Relaxed structures: Co3GeAl2

In Co3GeAl2, every Ge atom was replaced by Si, Zn or Tl. Each began in the structure of Co3GeAl2, and the atoms and the lattice relaxed within its symmetry.

Co3GeAl2 (P4/mmm), spin-polarized, relaxed in LDA (VASP) (doubtful):
{"group": "P4/mmm", "cell": {"a": 2.848, "c": 8.247}, "sites": [["Al", "2h", 0.5, 0.5, 0.165], ["Co", "1a", 0, 0, 0], ["Co", "2g", 0, 0, 0.3398], ["Ge", "1d", 0.5, 0.5, 0.5]]}

Co3GeAl2 (P4/mmm), spin-polarized, relaxed in HSE12 (our DFT code) (doubtful):
{"group": "P4/mmm", "cell": {"a": 2.863, "c": 8.547}, "sites": [["Al", "2h", 0.5, 0.5, 0.1642], ["Co", "1a", 0, 0, 0], ["Co", "2g", 0, 0, 0.3412], ["Ge", "1d", 0.5, 0.5, 0.5]]}

Co3ZnAl2 (P4/mmm), relaxed in HSE06 (our DFT code):
{"group": "P4/mmm", "cell": {"a": 2.817, "c": 8.497}, "sites": [["Al", "2h", 0.5, 0.5, 0.1683], ["Co", "1a", 0, 0, 0], ["Co", "2g", 0, 0, 0.3244], ["Zn", "1d", 0.5, 0.5, 0.5]]}

Co3ZnAl2 (P4/mmm), relaxed in HSE12 (our DFT code):
{"group": "P4/mmm", "cell": {"a": 2.809, "c": 8.487}, "sites": [["Al", "2h", 0.5, 0.5, 0.1681], ["Co", "1a", 0, 0, 0], ["Co", "2g", 0, 0, 0.3235], ["Zn", "1d", 0.5, 0.5, 0.5]]}

Co3TlAl2 (P4/mmm), relaxed in PBEsol (our DFT code):
{"group": "P4/mmm", "cell": {"a": 2.871, "c": 9.253}, "sites": [["Al", "2h", 0.5, 0.5, 0.1522], ["Co", "1a", 0, 0, 0], ["Co", "2g", 0, 0, 0.2988], ["Tl", "1d", 0.5, 0.5, 0.5]]}

Co3TlAl2 (P4/mmm), relaxed in LDA (VASP):
{"group": "P4/mmm", "cell": {"a": 2.847, "c": 9.163}, "sites": [["Al", "2h", 0.5, 0.5, 0.1524], ["Co", "1a", 0, 0, 0], ["Co", "2g", 0, 0, 0.2991], ["Tl", "1d", 0.5, 0.5, 0.5]]}

Co3TlAl2 (P4/mmm), relaxed in HSE06 (our DFT code):
{"group": "P4/mmm", "cell": {"a": 2.864, "c": 9.255}, "sites": [["Al", "2h", 0.5, 0.5, 0.1517], ["Co", "1a", 0, 0, 0], ["Co", "2g", 0, 0, 0.2939], ["Tl", "1d", 0.5, 0.5, 0.5]]}

Co3TlAl2 (P4/mmm), relaxed in HSE12 (our DFT code):
{"group": "P4/mmm", "cell": {"a": 2.857, "c": 9.221}, "sites": [["Al", "2h", 0.5, 0.5, 0.1521], ["Co", "1a", 0, 0, 0], ["Co", "2g", 0, 0, 0.2935], ["Tl", "1d", 0.5, 0.5, 0.5]]}

Co3TlAl2 (P4/mmm), held on the lattice of Co3GeAl2, relaxed in r2SCAN (our DFT code):
{"group": "P4/mmm", "cell": {"a": 2.856, "c": 8.48}, "sites": [["Al", "2h", 0.5, 0.5, 0.1548], ["Co", "1a", 0, 0, 0], ["Co", "2g", 0, 0, 0.3041], ["Tl", "1d", 0.5, 0.5, 0.5]]}

Co3TlAl2 (P4/mmm), held on the lattice of Co3GeAl2, relaxed in PBEsol (our DFT code):
{"group": "P4/mmm", "cell": {"a": 2.847, "c": 8.469}, "sites": [["Al", "2h", 0.5, 0.5, 0.155], ["Co", "1a", 0, 0, 0], ["Co", "2g", 0, 0, 0.3048], ["Tl", "1d", 0.5, 0.5, 0.5]]}

Co3TlAl2 (P4/mmm), held on the lattice of Co3GeAl2, relaxed in HSE06 (our DFT code):
{"group": "P4/mmm", "cell": {"a": 2.859, "c": 8.528}, "sites": [["Al", "2h", 0.5, 0.5, 0.155], ["Co", "1a", 0, 0, 0], ["Co", "2g", 0, 0, 0.3017], ["Tl", "1d", 0.5, 0.5, 0.5]]}

Co3TlAl2 (P4/mmm), held on the lattice of Co3GeAl2, relaxed in HSE12 (our DFT code):
{"group": "P4/mmm", "cell": {"a": 2.864, "c": 8.543}, "sites": [["Al", "2h", 0.5, 0.5, 0.155], ["Co", "1a", 0, 0, 0], ["Co", "2g", 0, 0, 0.3008], ["Tl", "1d", 0.5, 0.5, 0.5]]}
